Relaxed structures: TiS2

One point defect at a time was put into TiS2: S vacancy (site 2 of 2); Ti vacancy. The perfect cell has 36 atoms. Its lattice was held, and the atoms relaxed.

A neutral S vacancy (site 2 of 2) in TiS2 (I4/m), 36-atom cell, spin-polarized, relaxed in r2SCAN:
35
Lattice="0 0 -10.2769 6.2852 6.2852 -5.1384 6.2852 -6.2852 5.1384" pbc="T T T"
S 5.798 2.101 -11.99
Ti 8.346 2.191 -11.99
S 8.421 0.413 -10.381
Ti 4.166 2.051 -10.305
S 8.08 3.867 -10.242
Ti 8.27 1.95 -8.812
S 2.458 1.824 -8.568
S 5.826 2.122 -8.57
S 10.152 -1.844 -8.538
S 4.427 -3.797 -6.851
Ti 8.378 -2.058 -6.851
S 4.206 -0.476 -6.851
S 8.308 0.633 -6.851
Ti 4.186 2.069 -6.851
S 10.152 -1.844 -5.165
Ti 4.143 -2.11 -5.135
S 6.778 -2.085 -5.129
S 2.458 1.824 -5.135
S 5.826 2.122 -5.133
Ti 8.27 1.95 -4.89
Ti 8.501 -2.15 -3.521
S 8.08 3.867 -3.46
S 4.281 -3.758 -3.352
S 4.149 -0.47 -3.398
Ti 4.166 2.051 -3.398
S 8.421 0.413 -3.321
S 6.867 -2.083 -1.713
Ti 4.622 -2.034 -1.713
S 10.147 -1.888 -1.713
S 2.43 1.876 -1.713
S 4.281 -3.758 -0.074
S 4.149 -0.47 -0.028
Ti 8.501 -2.15 0.095
Ti 4.143 -2.11 1.709
S 6.778 -2.085 1.704

A neutral S vacancy (site 2 of 2) in TiS2 (I4/m), 36-atom cell, spin-polarized, relaxed in PBEsol (doubtful):
35
Lattice="0 0 -10.0739 6.2077 6.2077 -5.037 6.2077 -6.2077 5.037" pbc="T T T"
S 5.742 2.083 -11.753
Ti 8.264 2.193 -11.753
S 8.299 0.403 -10.189
Ti 4.098 2.042 -10.102
S 7.956 3.84 -10.043
Ti 8.178 1.946 -8.629
S 10.054 -1.79 -8.371
S 2.395 1.777 -8.396
S 5.764 2.098 -8.396
S 4.409 -3.797 -6.716
Ti 8.3 -2.037 -6.716
S 4.159 -0.456 -6.716
S 8.195 0.586 -6.716
Ti 4.11 2.056 -6.716
S 10.054 -1.79 -5.061
Ti 4.105 -2.103 -5.037
S 6.675 -2.064 -5.03
S 2.395 1.777 -5.036
S 5.764 2.098 -5.036
Ti 8.178 1.946 -4.803
Ti 8.405 -2.127 -3.441
S 7.956 3.84 -3.389
S 4.256 -3.756 -3.285
S 4.1 -0.447 -3.343
Ti 4.098 2.042 -3.33
S 8.299 0.403 -3.243
Ti 4.534 -2.022 -1.679
S 6.767 -2.04 -1.679
S 10.049 -1.824 -1.679
S 2.373 1.824 -1.679
S 4.256 -3.756 -0.072
S 4.1 -0.447 -0.015
Ti 8.405 -2.127 0.083
Ti 4.105 -2.103 1.679
S 6.675 -2.064 1.672

A neutral Ti vacancy in TiS2 (I4/m), 36-atom cell, relaxed in r2SCAN:
35
Lattice="0 0 -10.2769 6.2852 6.2852 -5.1384 6.2852 -6.2852 5.1384" pbc="T T T"
S 5.749 2.372 -11.99
Ti 8.223 2.465 -11.99
Ti 4.118 2.121 -10.309
S 7.751 0.638 -10.207
S 8.125 3.987 -10.229
S 6.198 1.371 -9.012
S 10.135 -1.819 -8.612
Ti 4.251 -2.116 -8.528
S 2.758 1.903 -8.468
Ti 8.427 2.239 -8.483
S 4.244 -3.963 -6.851
Ti 8.385 -1.962 -6.851
S 4.306 -0.576 -6.851
S 8.549 0.517 -6.851
S 8.046 3.85 -6.851
Ti 4.251 -2.116 -5.175
S 6.793 -2.125 -5.159
S 2.758 1.903 -5.235
Ti 8.427 2.239 -5.219
S 10.135 -1.819 -5.09
S 6.198 1.371 -4.691
S 4.447 -3.924 -3.496
S 7.751 0.638 -3.496
S 8.125 3.987 -3.474
Ti 8.492 -2.188 -3.385
S 4.122 -0.571 -3.374
Ti 4.118 2.121 -3.393
S 6.743 -2.311 -1.713
Ti 4.37 -2.174 -1.713
S 9.782 -1.22 -1.713
S 2.478 1.875 -1.713
S 4.122 -0.571 -0.052
Ti 8.492 -2.188 -0.041
S 4.447 -3.924 0.071
S 6.793 -2.125 1.734

A neutral Ti vacancy in TiS2 (I4/m), 36-atom cell, relaxed in PBEsol:
35
Lattice="0 0 -10.0739 6.2077 6.2077 -5.037 6.2077 -6.2077 5.037" pbc="T T T"
S 5.774 2.293 -11.753
Ti 4.121 2.155 -10.1
S 8.026 3.72 -10.148
S 7.567 0.489 -9.939
S 6.058 1.337 -8.739
S 10.057 -1.712 -8.437
Ti 8.332 2.215 -8.328
S 2.794 1.999 -8.226
S 4.442 -3.905 -6.716
Ti 8.34 -1.925 -6.716
S 4.102 -0.549 -6.716
S 8.444 0.485 -6.716
S 7.932 3.821 -6.716
S 2.794 1.999 -5.206
Ti 4.15 -2.129 -5.079
S 6.698 -2.12 -5.077
Ti 8.332 2.215 -5.104
S 10.057 -1.712 -4.994
S 6.058 1.337 -4.693
S 7.567 0.489 -3.493
S 4.416 -3.893 -3.398
Ti 8.337 -2.049 -3.375
S 4.027 -0.522 -3.336
Ti 4.121 2.155 -3.332
S 8.026 3.72 -3.284
S 6.647 -2.287 -1.679
Ti 4.277 -2.108 -1.679
S 9.421 -0.65 -1.679
S 2.485 1.852 -1.679
Ti 8.341 1.925 -1.679
S 4.416 -3.893 0.04
Ti 8.337 -2.049 0.017
S 4.027 -0.522 -0.022
Ti 4.15 -2.129 1.721
S 6.698 -2.12 1.719
